Relaxed structures: HfNb2Fe9

In HfNb2Fe9, one Nb atom in 6 was replaced by V or Zr. All runs used one cell of 36 atoms, in which the atoms and the lattice relaxed.

HfNb2Fe9 (R-3m), spin-polarized, relaxed in PBEsol:
{"group": "R-3m", "cell": {"a": 4.715, "c": 23.015}, "sites": [["Fe", "3b", 0, 0, 0.5], ["Fe", "6c", 0, 0, 0.3346], ["Fe", "18h", 0.006, 0.503, 0.9155], ["Hf", "3a", 0, 0, 0], ["Nb", "6c", 0, 0, 0.14]]}

HfNb2Fe9 (started in R-3m), spin-polarized, relaxed in r2SCAN (doubtful):
{"group": "C2/m", "cell": {"a": 8.448, "b": 4.878, "c": 8.364, "beta": 109.67}, "sites": [["Fe", "2d", 0, 0.5, 0.5], ["Fe", "4i", 0.0857, 0.5, 0.2541], ["Fe", "4i", 0.167, 0.5, 0.0009], ["Fe", "8j", 0.1658, 0.2485, 0.7459], ["Hf", "2a", 0, 0, 0], ["Nb", "4i", 0.1427, 0, 0.4281]]}

V substituting for Nb in HfNb2Fe9 (R-3m), 1 in 6, spin-polarized, relaxed in PBEsol (doubtful):
36
Lattice="-2.3507 1.3572 7.6623 7.0523 -4.0716 0 -0.0003 8.1428 0" pbc="T T T"
Fe 2.349 -1.356 0.032
Hf 0.001 -0.001 0.016
Hf 4.7 -0.001 -0.001
Fe 0 2.712 0.032
Fe 4.703 2.715 0.032
Hf 2.351 4.073 -0.001
Fe 3.546 -2.047 1.944
Fe 3.507 2.024 1.942
Fe 0 4.094 1.942
Fe 5.872 -2.077 1.958
Fe 2.317 0.025 1.958
Fe 1.18 1.994 1.957
Fe 5.915 2.052 1.957
Fe 4.735 4.096 1.958
Fe 1.136 6.124 1.958
V 0 0 3.189
Nb 4.701 0 3.219
Nb 2.35 4.071 3.219
Fe 2.34 -1.351 3.832
Fe 0 2.702 3.834
Fe 4.712 2.72 3.834
Nb 4.737 -2.735 4.426
Nb 2.316 1.337 4.425
Nb 0 5.469 4.425
Fe 1.149 -0.663 5.712
Fe 3.551 -0.676 5.716
Fe -0.001 1.328 5.712
Fe 4.692 1.332 5.716
Fe -1.191 3.413 5.716
Fe 1.192 3.414 5.716
Fe 3.501 3.396 5.716
Fe 2.361 5.405 5.716
Fe -1.151 7.479 5.712
Fe 2.352 -1.358 7.637
Fe 0 2.716 7.637
Fe 4.7 2.713 7.637

V substituting for Nb in HfNb2Fe9 (R-3m), 1 in 6, spin-polarized, relaxed in r2SCAN (doubtful):
36
Lattice="-2.4359 1.4063 7.8525 7.3082 -4.2194 0.0003 0.0003 8.4393 -0.0001" pbc="T T T"
Hf 7.307 -4.219 0
Fe 4.877 -2.816 0.007
Fe 2.432 1.404 0.007
Fe 0 2.812 0.001
Fe 4.874 2.814 0.001
Fe 0 5.631 0.007
Fe 3.661 -2.114 1.995
Fe 6.087 -2.119 2.006
Fe 2.428 0.005 2.004
Fe 1.219 2.098 2.006
Fe 3.646 2.104 1.998
Fe 6.101 2.115 2.006
Fe 0.001 4.23 1.998
Fe 4.879 4.227 2.006
Fe 1.21 6.334 2.003
V 0 0 3.363
Nb 4.872 -0.001 3.365
Nb 2.437 4.22 3.365
Fe 2.434 -1.405 3.926
Fe 0 2.81 3.927
Fe 4.875 2.815 3.927
Nb 4.887 -2.821 4.483
Nb 2.421 1.398 4.482
Nb 0 5.643 4.481
Fe 0.001 1.398 5.849
Fe -1.21 7.739 5.849
Fe 1.213 -0.7 5.852
Fe 3.664 -0.702 5.852
Fe 4.868 1.399 5.854
Fe -1.223 3.526 5.852
Fe 1.222 3.524 5.854
Fe 3.644 3.516 5.852
Fe 2.44 5.617 5.852
Fe -0.001 0 7.84
Hf 2.438 1.407 7.849
Hf 0.001 5.624 7.849

Zr substituting for Nb in HfNb2Fe9 (R-3m), 1 in 6, spin-polarized, relaxed in PBEsol:
36
Lattice="-2.366 1.366 7.6918 7.0974 -4.0977 -0.0002 -0.0002 8.195 0.0001" pbc="T T T"
Fe 2.364 -1.365 0.026
Hf 4.734 0.001 0
Fe 0 2.73 0.018
Fe 4.733 2.732 0.018
Hf 2.366 4.095 0
Fe 5.878 -2.026 1.938
Fe 2.405 0.021 1.939
Fe 5.913 2.005 1.938
Fe 1.22 2.072 1.938
Fe 4.693 4.118 1.938
Fe 1.184 6.102 1.939
Fe 3.571 -2.062 1.952
Fe 3.526 2.037 1.951
Fe -0.001 4.123 1.952
Zr 0 0 3.242
Nb 4.731 0 3.24
Nb 2.365 4.097 3.24
Fe 2.376 -1.372 3.848
Fe 0 2.744 3.846
Fe 4.721 2.726 3.846
Nb 4.715 -2.722 4.468
Nb 2.382 1.375 4.47
Nb 0 5.445 4.471
Fe 3.567 -0.667 5.741
Fe 4.735 1.344 5.739
Fe -1.205 3.424 5.741
Fe 1.203 3.423 5.739
Fe 3.529 3.429 5.741
Fe 2.361 5.439 5.741
Fe 1.168 -0.674 5.754
Fe 0.001 1.347 5.756
Fe -1.167 7.521 5.756
Hf 4.729 -2.73 7.672
Fe 2.365 -1.365 7.668
Fe -0.002 2.728 7.669
Fe 4.734 2.735 7.669

Zr substituting for Nb in HfNb2Fe9 (R-3m), 1 in 6, spin-polarized, relaxed in r2SCAN (doubtful):
36
Lattice="-2.4447 1.4115 7.9 7.3348 -4.2347 0.0002 0.0004 8.4702 -0.0001" pbc="T T T"
Fe 4.893 -2.825 0.007
Fe 2.446 1.417 0.007
Fe 7.331 1.409 0.007
Fe 3.674 -2.121 2.003
Fe 6.093 -2.1 1.999
Fe 2.469 0.009 2
Fe 1.242 2.135 2
Fe 3.661 2.114 2.004
Fe 6.107 2.092 2
Fe 0 4.243 2.004
Fe 4.866 4.244 1.999
Fe 1.227 6.327 1.999
Zr 0 0 3.372
Nb 4.891 0.001 3.383
Nb 2.445 4.234 3.383
Fe 2.453 -1.416 3.952
Fe 0 2.833 3.951
Fe 4.882 2.819 3.952
Nb 4.87 -2.812 4.527
Nb 2.464 1.423 4.531
Nb 0 5.625 4.531
Fe 1.218 -0.703 5.907
Fe 3.675 -0.699 5.896
Fe 0.001 1.406 5.906
Fe 4.892 1.402 5.898
Fe -1.231 3.533 5.896
Fe 1.232 3.532 5.898
Fe 3.66 3.535 5.896
Fe 2.443 5.638 5.896
Fe -1.217 7.766 5.906
Hf 4.89 -2.823 7.875
Fe -0.001 0.001 7.895
Fe 4.89 -0.001 7.891
Hf 2.445 1.412 7.895
Fe 2.447 4.236 7.891
Hf 0.001 5.647 7.895
